Relaxed structures: KSnF3

In KSnF3, one K atom in 6 was replaced by Na, Sr or Ba. All runs used one cell of 30 atoms, in which the atoms and the lattice relaxed.

KSnF3 (P21/m), relaxed in PBEsol:
{"group": "P2_1/m", "cell": {"a": 4.347, "b": 5.89, "c": 7.76, "beta": 90.34}, "sites": [["F", "2e", 0.2469, 0.75, 0.202], ["F", "4f", 0.2517, 0.0068, 0.6764], ["K", "2e", 0.2489, 0.25, 0.3779], ["Sn", "2e", 0.254, 0.25, 0.8642]]}

KSnF3 (P21/m), relaxed in r2SCAN+SOC:
{"group": "P2_1/m", "cell": {"a": 4.31, "b": 5.903, "c": 7.739, "beta": 90.18}, "sites": [["F", "2e", 0.2479, 0.75, 0.2107], ["F", "4f", 0.2514, 0.008, 0.6771], ["K", "2e", 0.2489, 0.25, 0.3776], ["Sn", "2e", 0.2527, 0.25, 0.8632]]}

KSnF3 (started in P21/m), relaxed in HSE06:
{"group": "P-1", "cell": {"a": 4.353, "b": 5.992, "c": 8.122, "alpha": 89.99, "beta": 89.97, "gamma": 90.0}, "sites": [["F", "2i", 0.2498, 0.9887, 0.6721], ["F", "2i", 0.2498, 0.5112, 0.6722], ["F", "2i", 0.2503, 0.25, 0.2125], ["K", "2i", 0.2501, 0.75, 0.3811], ["Sn", "2i", 0.2496, 0.75, 0.8502]]}

KSnF3 (started in P21/m), relaxed in CAM-B3LYP (doubtful: it relaxed to a cell whose proportions differ from the given one's by over 8%):
{"group": "P-1", "cell": {"a": 4.337, "b": 5.919, "c": 8.396, "alpha": 89.99, "beta": 89.92, "gamma": 90.0}, "sites": [["F", "2i", 0.2494, 0.4912, 0.6657], ["F", "2i", 0.2495, 0.0087, 0.6659], ["F", "2i", 0.2509, 0.75, 0.2246], ["K", "2i", 0.2504, 0.25, 0.389], ["Sn", "2i", 0.2489, 0.2501, 0.8385]]}

Na substituting for K in KSnF3 (P21/m), 1 in 6, relaxed in r2SCAN:
30
Lattice="4.2489 -5.822 0.3493 -3.5982 -0.0031 -8.0302 8.516 5.8357 0.697" pbc="T T T"
Sn -0.501 -1.473 -6.741
Sn 3.725 -1.358 -6.316
Sn 3.768 4.293 -6.327
F 1.538 -1.021 -6.002
F 5.875 3.913 -5.684
F 5.822 -1.413 -5.49
F -0.924 -0.036 -5.353
F -0.325 -2.894 -5.285
F 3.406 -2.86 -4.975
F 3.567 2.918 -4.86
F 3.665 0.011 -4.829
K 1.355 1.435 -4.67
Na 1.453 -4.378 -4.574
F 8.139 -0.04 -4.593
K 5.837 1.474 -4.332
F 1.313 -3.012 -2.564
K 3.451 -1.472 -2.625
K 7.66 -1.431 -2.287
F 1.325 0.015 -2.317
K 7.726 4.378 -2.334
F 5.53 -2.96 -1.997
F 5.48 0.071 -1.998
F 5.512 2.925 -2.049
F 9.807 0.083 -1.923
F 3.345 -4.426 -1.446
F 3.323 1.526 -1.18
F 7.6 1.475 -1.175
Sn 5.451 1.524 -0.582
Sn 5.383 -4.37 -0.544
Sn 9.676 1.423 -0.402

Na substituting for K in KSnF3 (P21/m), 1 in 6, relaxed in PBEsol:
30
Lattice="4.2843 -5.8104 0.3603 -3.6388 0.0024 -8.0622 8.591 5.8261 0.7053" pbc="T T T"
Sn -0.506 -1.467 -6.768
Sn 3.797 4.289 -6.366
Sn 3.757 -1.349 -6.335
F 1.558 -0.957 -6.098
F 5.93 3.841 -5.804
F 5.877 -1.382 -5.567
F -0.955 -0.045 -5.358
F -0.317 -2.88 -5.29
F 3.435 -2.851 -4.976
F 3.582 2.914 -4.883
F 3.695 0.016 -4.828
K 1.372 1.432 -4.692
Na 1.461 -4.367 -4.553
F 8.219 -0.034 -4.603
K 5.875 1.473 -4.356
K 3.471 -1.445 -2.617
F 1.328 -2.99 -2.527
K 7.726 -1.433 -2.298
F 1.308 0.015 -2.343
K 7.783 4.36 -2.326
F 5.552 2.924 -2.084
F 5.561 -2.944 -2.005
F 5.548 0.063 -2.005
F 9.884 0.076 -1.889
F 3.352 -4.414 -1.331
F 3.346 1.502 -1.167
F 7.656 1.505 -1.113
Sn 5.489 1.532 -0.587
Sn 5.43 -4.358 -0.536
Sn 9.742 1.42 -0.353

Na substituting for K in KSnF3 (P21/m), 1 in 6, relaxed in r2SCAN+SOC:
30
Lattice="4.248 -5.8219 0.3488 -3.5972 -0.0033 -8.0258 8.5151 5.8361 0.6961" pbc="T T T"
Sn -0.502 -1.473 -6.738
Sn 3.725 -1.358 -6.314
Sn 3.767 4.293 -6.324
F 1.537 -1.022 -5.999
F 5.874 3.915 -5.68
F 5.821 -1.413 -5.486
F -0.923 -0.036 -5.35
F -0.325 -2.893 -5.283
F 3.406 -2.859 -4.974
F 3.567 2.918 -4.858
F 3.664 0.011 -4.828
K 1.355 1.436 -4.67
Na 1.452 -4.377 -4.573
F 8.136 -0.04 -4.591
K 5.836 1.474 -4.332
F 1.313 -3.013 -2.563
K 3.452 -1.471 -2.624
K 7.66 -1.431 -2.284
F 1.327 0.016 -2.316
K 7.726 4.379 -2.333
F 5.528 -2.96 -1.996
F 5.48 0.072 -1.997
F 5.513 2.925 -2.048
F 9.806 0.084 -1.923
F 3.345 -4.428 -1.447
F 3.323 1.528 -1.181
F 7.6 1.474 -1.173
Sn 5.451 1.524 -0.581
Sn 5.383 -4.37 -0.544
Sn 9.676 1.423 -0.402

Na substituting for K in KSnF3 (P21/m), 1 in 6, relaxed in HSE06:
30
Lattice="4.2907 -5.884 0.3501 -3.5852 0.004 -8.5193 8.6145 5.9071 0.6763" pbc="T T T"
Sn -0.497 -1.486 -7.01
Sn 3.77 -1.358 -6.624
Sn 3.851 4.356 -6.633
F 1.573 -0.964 -6.355
F 5.978 3.902 -6.015
F 5.926 -1.38 -5.92
F -0.942 -0.06 -5.611
F -0.271 -2.895 -5.544
F 3.478 -2.853 -5.263
F 3.6 2.987 -5.162
F 3.743 -0.001 -5.12
K 1.402 1.449 -4.964
F 8.263 -0.049 -4.879
Na 1.477 -4.433 -4.777
K 5.915 1.501 -4.618
K 3.514 -1.462 -2.866
F 1.358 -3.054 -2.748
F 1.364 0.036 -2.563
K 7.837 4.436 -2.568
K 7.78 -1.464 -2.529
F 5.617 2.94 -2.279
F 5.594 -3.001 -2.24
F 5.596 0.088 -2.231
F 9.924 0.105 -2.107
F 3.399 -4.494 -1.574
F 3.392 1.549 -1.405
F 7.71 1.518 -1.287
Sn 5.483 -4.412 -0.78
Sn 5.532 1.538 -0.806
Sn 9.818 1.461 -0.591

Na substituting for K in KSnF3 (P21/m), 1 in 6, relaxed in CAM-B3LYP (doubtful: it relaxed to a cell whose proportions differ from the given one's by over 8%):
30
Lattice="4.2736 -5.8055 0.3491 -3.5326 0.0044 -8.9526 8.579 5.8275 0.6738" pbc="T T T"
Sn -0.477 -1.464 -7.239
Sn 3.769 -1.33 -6.844
Sn 3.861 4.29 -6.837
F 1.58 -0.896 -6.583
F 5.978 3.799 -6.22
F 5.92 -1.358 -6.112
F -0.218 -2.862 -5.764
F -0.944 -0.045 -5.835
F 3.456 -2.824 -5.482
F 3.601 2.932 -5.357
F 3.743 0.015 -5.33
K 1.404 1.438 -5.151
F 8.271 -0.04 -5.077
Na 1.485 -4.375 -4.971
K 5.913 1.47 -4.79
K 3.512 -1.459 -3.128
F 1.347 -3.006 -2.982
K 7.777 -1.445 -2.761
F 1.387 0.026 -2.781
K 7.831 4.39 -2.84
F 5.591 -2.939 -2.473
F 5.567 0.067 -2.451
F 5.642 2.911 -2.478
F 9.916 0.089 -2.334
F 3.412 -4.418 -1.836
F 3.396 1.571 -1.636
F 7.697 1.431 -1.499
Sn 5.478 -4.34 -1.003
Sn 5.523 1.502 -1.011
Sn 9.801 1.44 -0.814

Sr substituting for K in KSnF3 (P21/m), 1 in 6, relaxed in r2SCAN:
30
Lattice="4.3131 -5.7932 -0.192 -2.6553 0.0073 -7.3694 8.5848 5.7735 -0.3788" pbc="T T T"
Sn 8.174 -1.53 -6.963
Sn 3.902 -1.377 -6.775
Sn -0.382 -1.443 -6.642
F 6.097 3.982 -6.468
F 6.08 -1.527 -6.232
F 1.766 -1.036 -6.227
F 8.538 -0.084 -5.445
F 8.582 2.977 -5.415
F 3.703 -2.809 -5.22
F 4.049 -0.053 -5.225
F 3.939 2.965 -5.189
K 6.189 1.507 -5.059
F -0.605 -0.101 -4.989
K 1.796 1.427 -4.842
Sr 1.869 -4.358 -4.624
K 8.317 -1.576 -3.109
F 10.448 0.104 -2.962
K 8.406 4.326 -3.023
K 4.154 -1.307 -2.948
F 6.348 0.14 -2.78
F 6.228 2.852 -2.768
F 6.103 -3.043 -2.698
F 2.165 -3.068 -2.587
F 1.974 0.071 -2.534
F 8.486 1.718 -1.884
F 4.159 1.481 -1.609
F 4.132 -4.729 -1.403
Sn 10.609 1.406 -1.284
Sn 6.373 1.495 -1.231
Sn 2.038 1.405 -0.965

Sr substituting for K in KSnF3 (P21/m), 1 in 6, relaxed in PBEsol:
30
Lattice="4.3429 -5.7746 -0.2312 -2.6085 0.0056 -7.3579 8.6423 5.7534 -0.452" pbc="T T T"
Sn 8.279 -1.53 -7.068
Sn 3.926 -1.369 -6.856
Sn -0.366 -1.435 -6.644
F 6.16 3.881 -6.567
F 6.131 -1.517 -6.442
F 1.782 -0.942 -6.327
F 8.658 -0.067 -5.537
F 8.72 2.969 -5.485
F 3.71 -2.815 -5.286
F 4.121 -0.053 -5.284
F 3.959 2.958 -5.225
K 6.251 1.507 -5.107
F -0.62 -0.091 -4.978
K 1.838 1.418 -4.86
Sr 1.914 -4.347 -4.606
K 8.415 -1.579 -3.191
K 8.502 4.306 -3.085
K 4.208 -1.295 -3.018
F 10.568 0.091 -3.041
F 6.153 -3.022 -2.757
F 6.426 0.118 -2.844
F 6.323 2.851 -2.831
F 2.241 -3.057 -2.591
F 2.021 0.056 -2.551
F 8.589 1.696 -1.9
F 4.237 1.51 -1.635
F 4.223 -4.76 -1.303
Sn 10.725 1.393 -1.342
Sn 6.451 1.484 -1.28
Sn 2.102 1.405 -0.974

Sr substituting for K in KSnF3 (P21/m), 1 in 6, relaxed in r2SCAN+SOC:
30
Lattice="4.3129 -5.7889 -0.1837 -2.6673 0.0088 -7.3696 8.5862 5.7707 -0.3665" pbc="T T T"
Sn 8.168 -1.525 -6.944
Sn 3.905 -1.376 -6.766
Sn -0.386 -1.441 -6.641
F 6.095 3.998 -6.451
F 6.082 -1.526 -6.203
F 1.767 -1.042 -6.232
F 8.529 -0.077 -5.429
F 8.579 2.979 -5.401
F 3.702 -2.806 -5.209
F 4.043 -0.053 -5.214
F 3.943 2.967 -5.179
F -0.599 -0.101 -4.987
K 6.186 1.507 -5.045
K 1.794 1.428 -4.841
Sr 1.867 -4.356 -4.623
K 8.31 -1.571 -3.091
K 8.4 4.324 -3.008
K 4.146 -1.309 -2.938
F 10.438 0.105 -2.949
F 6.336 0.141 -2.767
F 6.218 2.849 -2.751
F 6.101 -3.039 -2.688
F 2.151 -3.066 -2.585
F 1.968 0.073 -2.531
F 8.476 1.717 -1.87
F 4.147 1.476 -1.593
F 4.119 -4.717 -1.413
Sn 10.6 1.405 -1.271
Sn 6.365 1.492 -1.216
Sn 2.026 1.405 -0.962

Sr substituting for K in KSnF3 (P21/m), 1 in 6, relaxed in HSE06:
30
Lattice="4.3356 -5.8802 -0.2066 -2.6544 0.0066 -7.5733 8.6262 5.8575 -0.4046" pbc="T T T"
Sn 8.234 -1.565 -7.131
Sn 3.896 -1.394 -6.928
Sn -0.384 -1.465 -6.781
F 6.144 3.947 -6.642
F 6.103 -1.581 -6.474
F 1.763 -0.963 -6.385
F 8.612 -0.082 -5.648
F 8.676 3.031 -5.593
F 3.674 -2.857 -5.405
F 4.107 -0.078 -5.376
F 3.945 3.027 -5.328
K 6.217 1.551 -5.166
F -0.662 -0.107 -5.132
K 1.826 1.432 -4.947
Sr 1.88 -4.423 -4.711
K 8.361 -1.609 -3.237
K 8.454 4.4 -3.154
K 4.195 -1.338 -3.076
F 10.473 0.124 -3.075
F 6.406 0.155 -2.852
F 6.139 -3.108 -2.792
F 6.263 2.895 -2.836
F 2.207 -3.131 -2.67
F 2.023 0.063 -2.594
F 8.544 1.794 -1.94
F 4.197 1.511 -1.647
F 4.164 -4.839 -1.502
Sn 10.684 1.427 -1.39
Sn 6.421 1.525 -1.314
Sn 2.049 1.417 -1.042
